Relaxed structures: Ga2Al3Sb5

One point defect at a time was put into Ga2Al3Sb5: Sb-on-Ga antisite (site 1 of 2); Sb vacancy (site 1 of 5); O interstitial. The perfect cell has 30 atoms. Its lattice was held, and the atoms relaxed.

A neutral Sb-on-Ga antisite (site 1 of 2) in Ga2Al3Sb5 (R3m), 30-atom cell, spin-polarized, relaxed in PBE (VASP):
30
Lattice="-6.6087 -3.8155 0 6.6087 -3.8155 0 2.2029 1.2718 17.9489" pbc="T T T"
Sb -6.598 -3.809 0.013
Ga -2.206 -3.806 0.014
Ga 2.21 -3.823 0.014
Sb -2.217 -3.819 2.702
Sb 2.193 -3.826 2.702
Sb -0.017 -0.01 3
Al -0.013 -5.051 3.647
Al 2.228 -1.301 3.647
Al -2.25 -1.299 3.658
Sb 0.001 -5.062 6.323
Sb -2.213 -1.278 6.335
Sb 2.226 -1.284 6.323
Al -4.414 -2.549 7.187
Al 0.007 -2.529 7.21
Al 4.422 -2.545 7.21
Sb 4.408 -2.55 9.892
Sb -4.415 -2.549 9.858
Sb -0.005 -2.538 9.892
Al -2.215 -3.812 10.747
Al 2.2 -3.828 10.747
Al 0.011 0.006 10.764
Sb -2.21 -3.809 13.432
Sb 2.205 -3.825 13.432
Sb 0.023 0.013 13.437
Ga -2.177 -1.257 14.244
Ga -0.013 -5.073 14.27
Ga 2.209 -1.291 14.27
Sb -0.18 -4.978 16.943
Sb 2.207 -1.482 16.943
Sb -2.015 -1.163 16.914

A neutral Sb vacancy (site 1 of 5) in Ga2Al3Sb5 (R3m), 30-atom cell, spin-polarized, relaxed in PBE (VASP):
29
Lattice="-6.6087 -3.8155 0 6.6087 -3.8155 0 2.2029 1.2718 17.9489" pbc="T T T"
Ga -2.459 -3.963 0.022
Sb 2.177 -3.785 2.59
Sb 0.013 -0.037 2.59
Sb -2.214 -3.822 2.71
Al 0.027 -5.112 3.512
Al 4.398 -5.052 3.512
Al 2.165 -1.294 3.607
Sb 0.019 -5.09 6.247
Sb 4.413 -5.07 6.247
Sb 2.221 -1.261 6.316
Al 2.222 -6.336 7.179
Al 0.002 -2.542 7.157
Al 4.435 -2.539 7.179
Sb 2.234 -6.334 9.903
Sb 0.02 -2.532 9.881
Sb 4.443 -2.529 9.903
Al -2.177 -3.801 10.808
Al 2.229 -3.784 10.796
Al 0.041 0.007 10.796
Sb -2.113 -3.763 13.538
Sb 2.243 -3.843 13.519
Sb 6.605 -3.767 13.519
Ga 2.248 -1.246 14.094
Ga 0.046 -5.064 14.531
Ga 4.449 -5.059 14.531
Sb 4.29 -4.915 17.18
Sb 6.7 -1.458 17.18
Ga 3.983 -2.059 17.785
Ga 2.411 0.663 17.785

A neutral O interstitial in Ga2Al3Sb5 (R3m), 30-atom cell, relaxed in PBE (VASP):
31
Lattice="-6.6087 -3.8155 0 6.6087 -3.8155 0 2.2029 1.2718 17.9489" pbc="T T T"
Ga -2.135 -3.853 0.084
Ga 2.204 -3.738 0.084
Ga -0.07 -0.04 0.099
Sb -1.703 -4.092 2.726
Sb 2.214 -3.244 2.726
Sb -0.494 -0.285 2.741
O -4.406 -2.544 3.475
Al 0.589 -5.423 3.614
Al -4.402 -4.409 3.614
Al -2.791 -1.611 3.62
Sb 0.054 -5.118 6.273
Sb -2.258 -1.304 6.282
Sb 2.203 -1.21 6.273
Al 0.002 -2.544 7.102
Al 4.406 -2.542 7.102
Al -4.41 -2.546 7.325
Sb 0.007 -2.548 9.839
Sb 4.405 -2.536 9.839
Sb -4.416 -2.549 10.002
Al -2.179 -3.818 10.793
Al 2.213 -3.794 10.793
Al -0.038 -0.022 10.794
Sb -2.194 -3.798 13.502
Sb 2.223 -3.817 13.502
Sb -0.034 -0.02 13.505
Ga 0.005 -5.091 14.353
Ga 2.202 -1.266 14.353
Ga -2.21 -1.276 14.523
Sb 0.004 -5.089 17.028
Sb 2.203 -1.267 17.028
Sb -2.209 -1.276 17.26
